Ca2CdTe3 (P-3m1)

Ca2CdTe3 was derived from Ca2MgS3 (P-3m1) by replacing S by Te, then replacing Mg by Cd.

How was it computed?
We optimised the atoms and lattice with plane-wave r2SCAN in our DFT code, keeping the symmetry. We then ran the hybrid HSE06 (our DFT code) on the result. For comparison we relaxed it with PBEsol (our DFT code) and the machine-learned potential PET-MAD-S 1.6.

Computing times, on virtual CPUs of a shared AMD EPYC server
Method | k-points | One run
r2SCAN (our DFT code) | 7×7×2 | 26 s on 1 CPU
PBEsol (our DFT code) | 7×7×2 | 12 s on 1 CPU
r2SCAN+D4 (our DFT code) | 7×7×2 | 17 s on 1 CPU
SCAN+rVV10 (VASP) | 7×7×2 | not given
DD-r2SCANH (VASP) | 4×4×1 | not given
HSE06 (our DFT code) | 5×5×2 | 41 s on 2 CPUs
PET-MAD-S 1.6 | n/a | under 1 s on 1 CPU
One run is the wall time to compute the 6-atom cell from scratch, at fixed geometry with those k-points, plus any analysis of its bands, orbitals and charges, which differs between methods. One run of DD-r2SCANH (VASP) leaves out the run for its permittivity. Semilocal runs correct the energies, forces and stresses of HSE06 (our DFT code) for a coarse k-mesh, and a single run's time leaves them out.

Spin-orbit coupling is left out of the properties listed below, though the crystal holds Te. The HSE06 k-mesh is coarse, which can put its gap about 0.05 eV off.

What does the calculation predict?
Property | r2SCAN | HSE06 | PBEsol | PET-MAD-S 1.6
Band gap (eV) | 1.53 | 1.83 | 1.08 | n/a
Formation energy (eV/atom) | −1.388 | n/a | −1.158 | −1.406
Volume per atom (Å³) | 31.08 | n/a | 29.87 | 30.99
Mean static permittivity | 19.1 | n/a | 19.0 | n/a
Bulk modulus (GPa) | n/a | n/a | 45 | 44
Harmonic-mean electron mass (m_e) | 0.380 | 0.345 | 0.342 | n/a
Harmonic-mean hole mass (m_e) | 0.44 | 0.43 | 0.38 | n/a
Mean electronic permittivity | 7.29 | n/a | 8.60 | n/a
Shear modulus (GPa) | n/a | n/a | 22 | 21
Debye temperature from elasticity (K) | n/a | n/a | 217 | 216

In r2SCAN the gap is indirect; the valence edge is mainly Te p.

What is known of its stability?
At 0 K, r2SCAN finds no imaginary vibration at the zone centre.

Where are the atoms?
The crystal is trigonal (P-3m1). Its primitive cell in POSCAR format:
Ca2CdTe3
1.0
4.4507 0 0
-2.2254 3.8544 0
0 0 10.8717
Cd Te Ca
1 3 2
Direct
0 0 0
0 0 0.5
0.3333 0.6667 0.8451
0.6667 0.3333 0.1549
0.3333 0.6667 0.3289
0.6667 0.3333 0.6711

Ca has 6 Te at 3.17 to 3.19 Å; Cd has 6 Te at 3.07 Å.